Relaxed structures from a DFT study of Mo on Al's site in MgAl2O4 (Fd-3m)

They can include metastable forms and reference structures, such as a clean host or a free molecule. Learned potentials proposed many of the starting structures, and made any amorphous part.

A periodic cell (Al23Mg12MoO48, charge +3), relaxed in r2SCAN:
84
Lattice="-8.0847 -4.0424 4.0424 -4.0424 4.0424 8.0847 -4.0424 8.0847 -4.0424" pbc="T T T"
Al -4.038 6.146 -1.937
O -5.908 6.16 -1.923
O -9.991 3.948 -0.089
O -4.14 6.167 -0.088
O -5.945 7.958 -0.117
Al -2.02 2.019 0.018
Al -8.066 4.042 -0.017
Al -6.062 6.063 0
O -3.919 1.911 0.111
O -6.177 4.169 0.117
O -7.983 5.959 0.089
Mg -7.015 9.155 0.935
Mg -7.04 0.997 1.015
Mg -11.117 5.093 1.008
O -3.918 0.103 1.906
O -10.256 1.862 1.868
O -2.13 1.911 1.917
O -7.994 4.135 1.909
Al -8.084 5.977 1.938
O -6.214 5.966 1.924
Al -2.024 0.016 2.011
Al -4.04 2.021 2.021
Al -6.056 4.026 2.031
O -8.186 -0.095 2.126
Al -10.026 -0.011 2.101
O -5.95 2.131 2.126
O -12.214 3.948 2.134
O -4.162 3.938 2.137
O -8.156 8.012 2.135
O -9.951 6.224 2.174
Mg -5.055 -0.997 3.001
Mg -9.091 2.99 3.034
Mg -4.977 7.017 2.976
O -8.198 -1.896 3.927
O -9.999 -0.096 3.941
O -4.162 2.132 3.931
O -5.957 3.926 3.933
Al -8.084 0 4.042
Al -6.061 2.022 4.025
Al -4.039 4.042 4.041
Al -10.189 5.979 4.04
O -8.166 6.178 3.955
O -9.989 8.011 3.965
Mo -8.083 8.086 4.038
O -6.167 0.095 4.145
Al -12.142 4.042 4.058
O -10.216 4.136 4.13
O -12.037 5.96 4.142
O -6.175 8.164 4.117
O -8 9.992 4.128
O -7.968 1.895 4.158
Mg -11.111 0.997 5.085
Mg -7.022 4.996 5.103
Mg -11.189 9.154 5.108
O -12.008 4.169 5.947
O -10.201 5.968 5.909
O -8.004 8.162 5.948
Al -6.144 0.011 5.984
O -7.982 0.096 5.958
O -6.162 1.875 5.963
O -3.931 4.158 5.959
Al -8.101 2.023 6.064
Al -10.094 4.026 6.069
Al -12.124 6.064 6.063
O -10 2.132 6.174
O -8.192 3.927 6.168
O -14.048 6.161 6.217
O -5.961 6.209 6.164
O -12.242 7.958 6.18
Mg -5.101 3.088 7.024
Mg -9.125 -0.997 7.07
Mg -9.148 7.017 7.147
O -8.195 2.132 7.963
O -9.989 3.939 7.962
O -12.211 6.168 7.984
Al -10.104 2.021 8.085
Al -8.084 4.043 8.086
Al -14.059 6.146 8.086
O -10.219 0.104 8.207
O -12.014 1.911 8.206
O -6.166 4.158 8.194
O -10.209 1.911 9.995
Al -10.114 0.016 10.101
Al -12.108 2.02 10.106

A periodic cell (Al23Mg12MoO48, charge +1, atomic moments summing to 1.9 μB), relaxed in r2SCAN:
84
Lattice="-8.0847 -4.0424 4.0424 -4.0424 4.0424 8.0847 -4.0424 8.0847 -4.0424" pbc="T T T"
Al -4.016 6.131 -1.958
O -5.927 6.169 -1.919
O -9.971 3.956 -0.113
O -4.153 6.187 -0.08
O -5.963 7.966 -0.109
Al -2.021 2.022 0.005
Al -8.06 4.042 -0.023
Al -6.061 6.064 0
O -3.927 1.91 0.11
O -6.16 4.162 0.109
O -7.97 5.94 0.08
Mg -7.059 1.01 1.013
Mg -11.135 5.043 0.99
Mg -7.055 9.118 0.982
O -3.929 0.106 1.909
O -10.194 1.926 1.93
O -2.134 1.911 1.912
O -7.97 4.129 1.888
O -6.196 5.957 1.919
Al -2.025 0.006 2.02
Al -4.04 2.021 2.021
Al -6.055 4.036 2.022
Al -8.107 5.996 1.958
O -8.225 7.927 2.029
O -8.176 -0.103 2.141
Al -10.045 0.024 2.08
O -5.947 2.131 2.13
O -4.151 3.936 2.133
O -10.013 6.159 2.112
O -12.237 3.956 2.154
Mg -5.054 -1.01 3.018
Mg -5.022 7.051 3.014
Mg -9.073 3.042 3.052
O -8.202 -1.912 3.923
O -9.984 -0.103 3.949
O -4.154 2.132 3.932
O -5.952 3.929 3.934
O -8.239 6.053 3.885
O -10.095 7.927 3.9
Al -8.082 0 4.042
Al -6.059 2.021 4.037
Al -4.039 4.042 4.04
Al -10.167 5.996 4.018
Mo -8.082 8.085 4.043
O -6.181 0.103 4.135
Al -12.148 4.042 4.065
O -7.964 1.913 4.161
O -10.237 4.129 4.155
O -12.045 5.941 4.155
O -6.07 8.242 4.183
O -7.926 10.117 4.199
Mg -11.111 1.01 5.066
Mg -7.055 5.027 5.07
Mg -11.143 9.118 5.07
O -7.99 0.103 5.943
O -10.205 5.957 5.928
Al -6.121 -0.024 6.004
O -6.161 1.883 5.963
O -12.016 4.162 5.965
O -3.932 4.156 5.953
Al -8.088 2.021 6.066
Al -10.102 4.035 6.07
Al -12.125 6.063 6.063
O -7.941 8.243 6.056
O -9.995 2.131 6.178
O -8.191 3.929 6.173
O -14.044 6.17 6.198
O -5.961 6.202 6.164
O -12.234 7.965 6.162
Mg -9.106 -1.01 7.071
Mg -5.068 3.058 7.057
Mg -9.11 7.051 7.103
O -8.193 2.132 7.971
O -9.992 3.936 7.973
O -12.206 6.187 7.971
Al -10.104 2.021 8.084
Al -8.084 4.042 8.086
Al -14.084 6.131 8.109
O -10.216 0.106 8.196
O -12.015 1.91 8.198
O -6.172 4.156 8.193
O -10.212 1.911 9.991
Al -10.105 0.007 10.099
Al -12.12 2.022 10.103

A periodic cell (Al23Mg12MoO48, charge -1, atomic moments summing to 1.8 μB), relaxed in r2SCAN:
84
Lattice="-8.0847 -4.0424 4.0424 -4.0424 4.0424 8.0847 -4.0424 8.0847 -4.0424" pbc="T T T"
Al -3.988 6.123 -1.971
Al -6.068 8.082 -2.009
O -5.937 6.18 -1.912
O -9.927 3.98 -0.137
O -4.171 6.201 -0.062
O -5.989 7.969 -0.094
Al -2.016 2.022 -0.004
Al -8.036 4.051 -0.045
Al -6.061 6.063 -0.001
O -3.928 1.908 0.106
O -6.134 4.158 0.093
O -7.952 5.927 0.062
Mg -7.08 1.016 1.012
Mg -11.159 4.974 0.963
Mg -7.084 9.1 1.031
O -3.937 0.11 1.912
O -2.138 1.909 1.912
O -7.946 4.115 1.854
O -6.186 5.947 1.911
O -8.28 7.878 1.929
O -10.146 1.986 1.998
Al -4.04 2.022 2.021
Al -6.054 4.045 2.009
Al -8.135 6.004 1.971
O -10.062 6.1 2.044
Al -10.052 0.061 2.06
O -5.943 2.133 2.13
O -4.144 3.933 2.13
O -8.153 -0.113 2.165
O -12.261 3.97 2.187
Mg -5.054 -1.016 3.038
Mg -9.049 3.112 3.079
Mg -5.094 7.079 3.063
O -8.335 5.903 3.827
O -10.249 7.829 3.834
O -8.2 -1.931 3.926
O -4.153 2.134 3.936
O -5.95 3.936 3.932
O -9.966 -0.112 3.962
Al -8.082 0 4.042
Al -6.065 2.021 4.046
Al -4.041 4.044 4.044
Al -10.177 5.992 3.982
Mo -8.082 8.083 4.043
O -6.198 0.112 4.123
Al -12.172 4.034 4.086
O -7.966 1.932 4.158
O -10.282 4.105 4.179
O -12.081 5.906 4.17
O -5.914 8.341 4.251
O -7.831 10.264 4.257
Mg -11.112 1.017 5.046
Mg -7.083 5.088 5.036
Mg -11.072 9.09 5.021
O -8.013 0.113 5.919
O -10.217 5.944 5.939
Al -6.113 -0.06 6.025
O -6.174 1.894 5.954
O -12.036 4.15 5.993
O -3.929 4.147 5.954
Al -8.08 2.023 6.06
Al -10.12 4.043 6.072
Al -12.125 6.064 6.063
O -12.214 7.977 6.134
Al -14.13 8.084 6.055
O -9.995 2.132 6.182
O -8.194 3.938 6.173
O -14.033 6.183 6.187
O -5.949 6.191 6.173
O -7.885 8.291 6.155
Mg -9.085 -1.016 7.073
Mg -5.04 2.998 7.091
Mg -9.082 7.07 7.053
O -8.188 2.134 7.972
O -9.994 3.933 7.982
O -12.168 6.221 7.956
Al -10.104 2.021 8.084
Al -8.082 4.041 8.083
Al -14.072 6.136 8.145
O -10.214 0.109 8.187
O -12.02 1.909 8.197
O -6.173 4.149 8.195
O -10.213 1.91 9.987
Al -12.127 2.02 10.109

A periodic cell (Al23Mg12MoO48, charge -3), relaxed in r2SCAN:
84
Lattice="-8.0847 -4.0424 4.0424 -4.0424 4.0424 8.0847 -4.0424 8.0847 -4.0424" pbc="T T T"
Al -6.089 8.108 -1.952
Al -4.009 6.147 -1.941
O -5.965 6.252 -1.822
O -9.841 4.019 -0.181
Al -7.988 4.06 -0.08
Al -2.027 1.993 -0.02
O -7.931 5.899 0.049
Al -6.074 6.107 0.041
O -4.181 6.237 -0.009
O -6.036 8.019 0.004
O -3.941 1.906 0.092
O -6.093 4.167 0.1
Mg -11.223 4.816 0.904
Mg -7.092 1.008 1.011
Mg -7.182 9.112 1.251
O -7.921 4.111 1.844
O -8.428 7.757 1.76
O -3.955 0.118 1.917
O -2.15 1.923 1.916
O -6.192 5.948 1.93
Al -10.082 0.084 2.041
O -10.093 1.995 2.024
Al -4.045 2.02 2.026
Al -6.047 4.057 2
O -10.113 5.947 2.012
Al -8.187 5.988 1.957
O -8.176 -0.141 2.14
O -5.947 2.136 2.113
O -4.138 3.929 2.136
O -12.311 4.02 2.286
Mg -5.041 -1.027 3.074
Mg -9.06 3.162 3.067
Mg -5.135 7.11 3.076
O -10.387 7.75 3.692
O -8.322 5.983 3.809
O -8.217 -1.965 3.907
O -9.981 -0.14 3.949
O -4.169 2.124 3.942
O -5.964 3.945 3.913
Al -10.174 5.987 3.943
Mo -8.204 8.303 3.946
Al -8.121 -0.009 4.003
Al -6.1 2.023 4.014
O -6.268 0.11 4.054
O -8.017 1.936 4.106
Al -4.046 4.023 4.061
Al -12.209 4.059 4.141
O -10.285 4.108 4.205
O -12.084 5.894 4.201
O -5.947 8.357 4.269
O -7.729 10.54 4.398
Mg -10.866 9.109 4.948
Mg -11.116 1.006 5.028
Mg -7.112 5.088 5.015
O -8.073 0.111 5.853
O -6.273 1.92 5.852
O -10.202 5.943 5.937
Al -6.158 -0.072 5.969
Al -8.112 2.021 6.027
O -3.93 4.125 5.957
O -12.028 4.163 6.036
Al -14.081 8.103 6.041
Al -10.127 4.054 6.08
Al -12.09 6.102 6.057
O -12.126 8.014 6.094
O -10.014 2.133 6.179
O -8.214 3.943 6.162
O -13.958 6.243 6.172
O -5.975 6.181 6.15
O -7.847 8.364 6.198
Mg -9.056 7.118 6.981
Mg -9.046 -1.025 7.086
Mg -5.029 2.787 7.108
O -12.137 6.234 7.949
O -8.183 2.123 7.958
O -9.99 3.926 7.988
Al -10.097 2.016 8.082
Al -8.066 4.024 8.08
Al -14.067 6.147 8.128
O -10.208 0.113 8.174
O -12.031 1.902 8.189
O -6.172 4.13 8.198
O -10.21 1.919 9.977
Al -12.145 1.989 10.1

A periodic cell (Al23Mg12MoO48, charge -2, atomic moments summing to 0.9 μB), relaxed in r2SCAN:
84
Lattice="-8.0847 -4.0424 4.0424 -4.0424 4.0424 8.0847 -4.0424 8.0847 -4.0424" pbc="T T T"
Al -6.081 8.1 -1.976
O -5.95 6.225 -1.862
Al -3.993 6.153 -1.946
O -9.871 4.012 -0.164
Al -8.005 4.059 -0.067
Al -2.032 2.004 -0.019
Al -6.067 6.091 0.024
O -4.175 6.229 -0.029
O -6.019 8.004 -0.034
O -3.939 1.905 0.097
O -6.107 4.163 0.098
O -7.937 5.911 0.052
Mg -11.206 4.881 0.921
Mg -7.087 1.013 1.011
Mg -7.149 9.109 1.159
O -7.933 4.114 1.847
O -8.379 7.8 1.818
O -3.949 0.113 1.913
O -2.15 1.917 1.91
O -6.188 5.95 1.923
Al -10.086 0.079 2.042
O -10.111 1.989 2.015
Al -4.046 2.019 2.024
Al -6.052 4.051 2.005
O -10.106 6.016 2.021
Al -8.163 5.997 1.961
O -8.183 -0.127 2.137
O -5.947 2.133 2.122
O -4.143 3.93 2.135
O -12.292 4.012 2.257
Mg -5.046 -1.028 3.054
Mg -9.052 3.14 3.075
Mg -5.115 7.099 3.07
O -10.312 7.799 3.747
O -8.32 5.969 3.807
O -8.222 -1.95 3.905
O -9.989 -0.127 3.945
O -4.164 2.126 3.941
O -5.963 3.936 3.923
Al -8.118 -0.005 4.009
Al -6.084 2.015 4.031
Al -10.167 5.996 3.964
Mo -8.171 8.241 3.96
O -6.252 0.101 4.072
O -7.995 1.931 4.133
Al -4.048 4.031 4.054
Al -12.195 4.058 4.123
O -10.281 4.114 4.194
O -12.076 5.91 4.191
O -5.979 8.351 4.242
O -7.769 10.462 4.358
Mg -11.117 1.013 5.039
Mg -7.11 5.083 5.018
Mg -10.967 9.109 4.979
O -8.056 0.101 5.875
O -6.225 1.887 5.902
O -10.204 5.949 5.939
Al -6.16 -0.108 5.967
Al -8.097 2.015 6.043
O -3.936 4.134 5.955
O -12.03 4.163 6.021
Al -14.104 8.1 6.047
Al -10.122 4.051 6.076
Al -12.104 6.091 6.061
O -5.98 6.192 6.148
O -12.162 8.003 6.109
O -10.005 2.132 6.18
O -8.204 3.936 6.165
O -13.991 6.224 6.179
O -7.885 8.352 6.152
Mg -9.057 7.099 7.012
Mg -9.073 -1.027 7.082
Mg -5.03 2.888 7.098
O -8.187 2.126 7.964
O -9.992 3.929 7.985
O -12.157 6.228 7.953
Al -10.104 2.019 8.081
Al -8.074 4.031 8.079
Al -14.074 6.153 8.136
O -10.215 0.112 8.179
O -12.031 1.905 8.188
O -6.173 4.135 8.192
O -10.218 1.917 9.977
Al -12.147 2.004 10.096

A periodic cell (Al23Mg12MoO48, atomic moments summing to 2.8 μB), relaxed in r2SCAN:
84
Lattice="-8.0847 -4.0424 4.0424 -4.0424 4.0424 8.0847 -4.0424 8.0847 -4.0424" pbc="T T T"
Al -3.995 6.116 -1.966
Al -6.059 8.083 -2.019
O -5.925 6.168 -1.917
O -9.952 3.957 -0.123
O -4.153 6.196 -0.072
O -5.965 7.966 -0.107
Al -2.012 2.023 -0.001
Al -8.048 4.042 -0.029
Al -6.056 6.062 0
O -3.921 1.906 0.11
O -6.144 4.157 0.104
O -7.959 5.93 0.068
Mg -7.063 1.013 1.013
Mg -11.138 5.012 0.981
Mg -7.064 9.103 0.999
O -3.926 0.106 1.909
O -2.129 1.908 1.91
O -7.955 4.125 1.876
O -6.184 5.956 1.916
O -10.164 1.958 1.954
Al -4.034 2.02 2.021
Al -6.05 4.042 2.016
Al -8.113 6.008 1.962
O -8.254 7.902 1.953
Al -10.045 0.042 2.07
O -5.939 2.132 2.13
O -4.141 3.935 2.129
O -10.03 6.126 2.088
O -8.159 -0.107 2.152
O -12.24 3.956 2.166
Mg -5.048 -1.014 3.026
Mg -5.034 7.063 3.029
Mg -9.056 3.07 3.062
O -8.193 -1.925 3.924
O -4.145 2.133 3.931
O -5.943 3.929 3.932
O -8.257 5.993 3.862
O -10.164 7.902 3.864
O -9.966 -0.107 3.957
Al -8.076 -0.001 4.042
Al -6.053 2.017 4.041
Al -4.032 4.041 4.039
Al -10.157 6.007 4.004
Mo -8.075 8.084 4.041
O -6.186 0.105 4.125
Al -12.147 4.042 4.07
O -7.957 1.922 4.161
O -10.243 4.124 4.163
O -12.051 5.929 4.16
O -5.986 8.264 4.218
O -7.897 10.175 4.219
Mg -11.105 1.012 5.054
Mg -7.059 5.038 5.058
Mg -11.117 9.103 5.054
O -7.993 0.105 5.931
O -3.924 4.154 5.949
O -10.202 5.956 5.933
Al -6.107 -0.043 6.012
O -6.158 1.889 5.96
O -12.013 4.158 5.973
Al -8.077 2.018 6.065
Al -10.102 4.04 6.067
Al -12.119 6.062 6.063
Al -14.135 8.084 6.058
O -7.898 8.264 6.131
O -9.988 2.131 6.177
O -8.186 3.929 6.175
O -14.037 6.169 6.192
O -5.953 6.193 6.166
O -12.224 7.966 6.153
Mg -9.091 -1.014 7.07
Mg -5.052 3.045 7.066
Mg -9.088 7.063 7.083
O -8.187 2.132 7.973
O -9.988 3.936 7.976
O -12.187 6.197 7.965
Al -10.097 2.021 8.083
Al -8.078 4.04 8.085
Al -14.082 6.117 8.122
O -10.208 0.106 8.192
O -12.007 1.907 8.195
O -6.168 4.154 8.193
O -10.208 1.908 9.988
Al -12.12 2.023 10.104

A periodic cell (Al23Mg12MoO48, charge +2, atomic moments summing to 0.9 μB), relaxed in r2SCAN:
84
Lattice="-8.0847 -4.0424 4.0424 -4.0424 4.0424 8.0847 -4.0424 8.0847 -4.0424" pbc="T T T"
Al -4.032 6.141 -1.961
O -5.921 6.167 -1.92
O -9.981 3.955 -0.101
O -4.146 6.173 -0.093
O -5.953 7.963 -0.111
Al -2.021 2.019 0.011
Al -8.064 4.043 -0.018
Al -6.062 6.064 0
O -3.924 1.911 0.11
O -6.169 4.164 0.111
O -7.976 5.954 0.092
Mg -7.05 1.006 1.011
Mg -11.124 5.073 1
Mg -7.036 9.137 0.963
O -3.924 0.105 1.907
O -10.227 1.892 1.899
O -2.132 1.912 1.914
O -7.981 4.129 1.899
O -6.202 5.96 1.92
Al -2.025 0.012 2.016
Al -4.04 2.021 2.021
Al -6.055 4.03 2.026
Al -8.091 5.986 1.96
O -8.179 -0.1 2.132
Al -10.03 0.009 2.091
O -5.948 2.13 2.128
O -4.156 3.937 2.134
O -12.227 3.956 2.143
O -9.981 6.194 2.143
O -8.191 7.978 2.105
Mg -5.052 -1.005 3.011
Mg -9.084 3.012 3.042
Mg -5.004 7.034 2.997
O -8.2 -1.902 3.925
O -9.994 -0.099 3.943
O -4.157 2.131 3.932
O -5.953 3.928 3.934
O -8.213 6.109 3.914
O -10.027 7.972 3.931
Al -8.083 0 4.042
Al -6.059 2.023 4.031
Al -4.038 4.042 4.041
Al -10.166 5.987 4.033
Mo -8.083 8.085 4.041
O -6.171 0.099 4.141
Al -12.143 4.042 4.06
O -10.226 4.13 4.143
O -12.034 5.953 4.149
O -7.965 1.902 4.16
O -6.138 8.197 4.153
O -7.952 10.061 4.17
Mg -11.113 1.005 5.074
Mg -7.042 5.015 5.082
Mg -11.162 9.136 5.087
O -10.206 5.96 5.922
Al -6.136 -0.009 5.993
O -7.987 0.1 5.952
O -6.162 1.877 5.964
O -12.014 4.163 5.955
O -3.932 4.156 5.956
O -7.974 8.192 5.978
Al -8.095 2.024 6.065
Al -10.1 4.03 6.069
Al -12.125 6.064 6.063
O -9.998 2.13 6.176
O -8.191 3.929 6.171
O -14.044 6.168 6.204
O -5.961 6.207 6.163
O -12.235 7.964 6.172
Mg -5.081 3.07 7.044
Mg -9.115 -1.006 7.073
Mg -9.129 7.033 7.121
O -8.193 2.131 7.967
O -9.99 3.937 7.968
O -12.216 6.175 7.978
Al -10.104 2.021 8.085
Al -8.085 4.042 8.086
Al -14.083 6.14 8.094
O -10.217 0.106 8.201
O -12.015 1.911 8.202
O -6.17 4.156 8.193
O -10.21 1.912 9.993
Al -10.108 0.013 10.1
Al -12.113 2.019 10.104

A periodic cell (Al23Mg12MoO48, charge -2, atomic moments summing to 0.9 μB), relaxed in r2SCAN:
84
Lattice="-8.0847 -4.0424 4.0424 -4.0424 4.0424 8.0847 -4.0424 8.0847 -4.0424" pbc="T T T"
Al -3.974 6.142 -1.956
Al -6.076 8.089 -1.992
O -5.941 6.202 -1.897
O -9.9 3.991 -0.159
Al -8.011 4.042 -0.073
O -6.018 7.982 -0.069
Al -2.017 2.019 -0.006
O -7.942 5.902 0.039
Al -6.062 6.063 -0.001
O -4.182 6.225 -0.04
O -3.931 1.913 0.096
O -6.106 4.145 0.067
Mg -11.182 4.916 0.943
Mg -7.092 1.021 1.005
Mg -7.124 9.08 1.118
O -7.924 4.093 1.815
O -3.944 0.113 1.91
O -2.142 1.915 1.913
O -6.182 5.925 1.896
O -8.339 7.805 1.864
O -10.107 2.038 2.019
Al -4.04 2.021 2.021
Al -6.047 4.038 1.99
O -10.101 6.048 2.024
Al -8.149 5.985 1.954
Al -10.043 0.103 2.082
O -5.938 2.128 2.128
O -4.136 3.929 2.132
O -8.145 -0.112 2.177
O -12.284 3.991 2.226
Mg -5.047 -1.02 3.051
Mg -9.025 3.17 3.099
Mg -5.159 7.088 3.085
O -8.354 5.829 3.771
O -10.263 7.805 3.786
O -8.2 -1.943 3.925
O -4.149 2.13 3.946
O -5.954 3.941 3.93
O -9.948 -0.113 3.979
Al -8.082 0 4.042
Al -6.063 2.024 4.048
Al -4.046 4.042 4.048
Al -10.169 5.986 3.979
Mo -8.081 8.082 4.044
O -6.216 0.113 4.106
Al -12.197 4.043 4.115
O -7.964 1.943 4.16
O -10.309 4.093 4.2
O -12.086 5.903 4.184
O -5.9 8.365 4.3
O -7.813 10.336 4.312
Mg -11.119 1.021 5.033
Mg -7.097 5.122 5.027
Mg -11.008 9.081 5
O -8.019 0.113 5.908
O -6.177 1.887 5.948
O -10.229 5.924 5.944
Al -6.121 -0.102 6.004
O -12.058 4.144 6.02
O -3.929 4.144 5.955
Al -14.116 8.089 6.049
Al -8.077 2.024 6.061
Al -10.135 4.038 6.078
Al -12.125 6.063 6.063
O -12.194 7.982 6.107
O -9.996 2.128 6.186
O -8.194 3.941 6.171
O -14.022 6.202 6.183
O -5.945 6.198 6.18
O -7.825 8.364 6.222
Mg -9.041 7.089 6.965
Mg -9.074 -1.02 7.078
Mg -5.026 2.965 7.099
O -12.164 6.225 7.943
O -8.179 2.131 7.975
O -9.993 3.929 7.988
Al -10.104 2.021 8.084
Al -8.076 4.043 8.078
Al -14.081 6.141 8.148
O -10.215 0.114 8.181
O -12.029 1.912 8.194
O -6.169 4.144 8.196
O -10.211 1.915 9.983
Al -12.13 2.019 10.108

A periodic cell (Al51Mg26MoO104, charge +3), relaxed in r2SCAN:
182
Lattice="12.1271 4.0424 0 4.0424 0 12.1271 0 -12.1271 4.0424" pbc="T T T"
Mg 9.111 1 1.001
O 1.906 -2.14 1.907
O 9.999 -2.126 1.914
O 4.135 0.093 1.916
O 12.235 0.108 1.917
Al 2.021 -4.042 2.022
Al 8.086 -2.018 2.019
Al 6.071 -0.025 2.017
Al 12.125 2.022 2.02
O 3.931 -4.152 2.132
O 6.173 -1.916 2.126
O 7.971 -0.098 2.128
O 10.211 2.133 2.128
Mg 7.084 -5.043 3.017
Mg 3.031 -1.056 3.029
Mg 11.116 -1.01 3.042
O 6.174 -8.211 3.934
O 3.923 -5.953 3.934
O 12.019 -5.947 3.94
O 2.133 -4.157 3.947
O 10.205 -4.153 3.933
O 7.973 -1.912 3.928
O 6.176 -0.112 3.919
O 12.014 2.128 3.928
Al 8.092 -8.089 4.035
Al 2.017 -6.055 4.023
Al 10.099 -6.065 4.036
Al 4.045 -4.037 4.034
Al 12.095 -4.041 4.018
Al 6.071 -2.031 4.037
Al 8.095 -0.011 4.042
Al 10.11 2.011 4.039
O 4.136 -10.213 4.141
O 1.913 -7.991 4.137
O 1.914 0.093 4.135
O 9.994 -7.97 4.152
O 8.178 -6.174 4.156
O 5.958 -3.947 4.16
O 4.162 -2.136 4.158
O 12.244 -2.141 4.159
O 9.996 0.108 4.157
O 8.195 1.908 4.165
Mg 1.006 -11.122 5.046
Mg 5.122 -7.009 4.976
Mg 13.127 1.014 5.045
Mg 9.085 -3.031 5.052
Mg 5.119 0.935 5.115
O 9.991 -6.176 5.949
Al 4.043 -10.206 5.97
O 5.907 -10.206 5.968
Al 1.925 -8.084 5.967
O 8.192 -7.963 5.951
O 1.923 -6.219 5.966
O 4.167 -3.934 5.955
O 12.222 -3.947 5.956
O 5.957 -2.122 5.954
O 8.184 0.117 5.954
O 10.003 1.913 5.954
Al 10.112 -8.087 6.055
Al 8.103 -6.059 6.053
Al 6.071 -4.017 6.058
Al 4.043 -2.021 6.064
Al 12.101 -2.013 6.058
Al 10.107 0 6.063
Al 8.111 2.013 6.068
Al 14.142 4.017 6.069
O 2.173 -9.954 6.215
O 3.965 -8.16 6.174
O 12.024 -8.188 6.179
O 6.162 -5.963 6.221
O 7.97 -4.158 6.185
O 2.129 -1.921 6.173
O 10.209 -1.913 6.173
O 3.918 -0.109 6.172
O 12.029 -0.117 6.172
Mg 7.152 -9.163 7.009
Mg 2.966 -4.976 7.011
Mg 11.081 -5.053 7.071
Mg 7.085 -1.014 7.081
O 3.964 -9.996 8.004
O 2.131 -8.162 8.006
O 10.211 -8.201 7.969
O 7.991 -5.955 7.991
O 6.172 -4.135 7.992
O 3.923 -1.906 7.97
O 12.018 -1.908 7.962
O 10.217 -0.108 7.969
Al 1.926 -10.204 8.084
Mo 4.043 -8.084 8.084
Al 12.1 -8.113 8.084
Al 6.161 -5.966 8.086
Al 8.112 -4.014 8.086
Al 10.102 -2.011 8.088
Al 4.04 -0.005 8.092
Al 12.118 0.011 8.085
Al 14.142 2.032 8.09
O 5.954 -8.007 8.163
O 4.121 -6.172 8.165
O 12.222 -6.172 8.178
O 10.001 -3.926 8.201
O 8.198 -2.128 8.199
O 5.953 0.115 8.181
O 14.038 0.112 8.208
O 12.24 1.912 8.199
Mg 9.131 -7.074 9.098
Mg 5.054 -2.986 9.098
Mg 9.096 1.011 9.085
Mg 13.061 -2.964 9.161
O 14.051 -6.164 9.948
O 4.122 -8.007 9.995
O 12.243 -7.969 9.985
O 5.914 -6.215 9.955
O 8.188 -3.938 9.991
O 10.002 -2.133 9.998
O 4.154 0.11 9.995
O 12.242 0.098 9.999
O 14.039 1.917 10.001
Al 12.109 -6.068 10.116
Al 10.101 -4.04 10.114
Al 8.088 -2.021 10.107
Al 6.064 0 10.105
Al 14.142 0.025 10.11
Al 12.127 2.018 10.108
O 6.163 -9.951 10.204
O 7.99 -8.18 10.214
Al 6.159 -8.086 10.202
Al 4.043 -5.965 10.2
O 10.221 -5.951 10.22
O 12.02 -4.164 10.218
O 3.951 -4.135 10.212
O 6.179 -1.901 10.221
O 14.305 -1.921 10.202
O 7.978 -0.108 10.21
O 10.214 2.126 10.213
Mg 11.127 -9.096 11.117
Mg 7.079 -5.047 11.124
Mg 11.102 -1 11.126
Mg 15.159 3.04 11.12
Mg 2.965 -9.159 11.192
O 7.969 -9.986 12.011
O 6.172 -8.179 12.033
O 14.254 -8.18 12.009
O 3.95 -5.956 12.029
O 12.034 -5.953 12.013
O 10.218 -4.157 12.017
O 7.977 -1.917 12.015
O 6.182 -0.103 12.023
O 14.272 -0.118 12.006
O 12.012 2.124 12.03
Al 6.068 -10.115 12.146
Al 10.113 -6.062 12.133
Al 12.12 -4.038 12.134
Al 6.064 -2.021 12.127
Al 14.142 -2.014 12.149
Al 8.085 -0.027 12.101
Al 10.113 2.014 12.105
O 4.163 -10.217 12.236
Al 8.116 -8.085 12.15
O 10.007 -7.974 12.235
O 8.194 -6.179 12.23
Al 4.043 -4.015 12.154
O 5.946 -3.939 12.232
O 14.038 -3.916 12.235
O 4.152 -2.125 12.239
O 12.243 -2.124 12.223
O 9.983 0.118 12.248
Mg 9.096 -3.04 13.135
Mg 5.052 -7.072 13.173
Mg 13.129 -7.083 13.152
O 5.949 -10.218 14.036
O 8.203 -7.971 14.039
O 9.998 -6.175 14.043
O 12.239 -3.923 14.031
Al 10.117 -8.087 14.143
Al 8.09 -6.057 14.141
Al 4.038 -10.113 14.156
Al 14.139 -4.04 14.153
O 3.924 -8.198 14.257
O 12.016 -8.204 14.265
O 6.178 -5.951 14.261
O 14.257 -5.952 14.254
Mg 7.076 -9.098 15.124
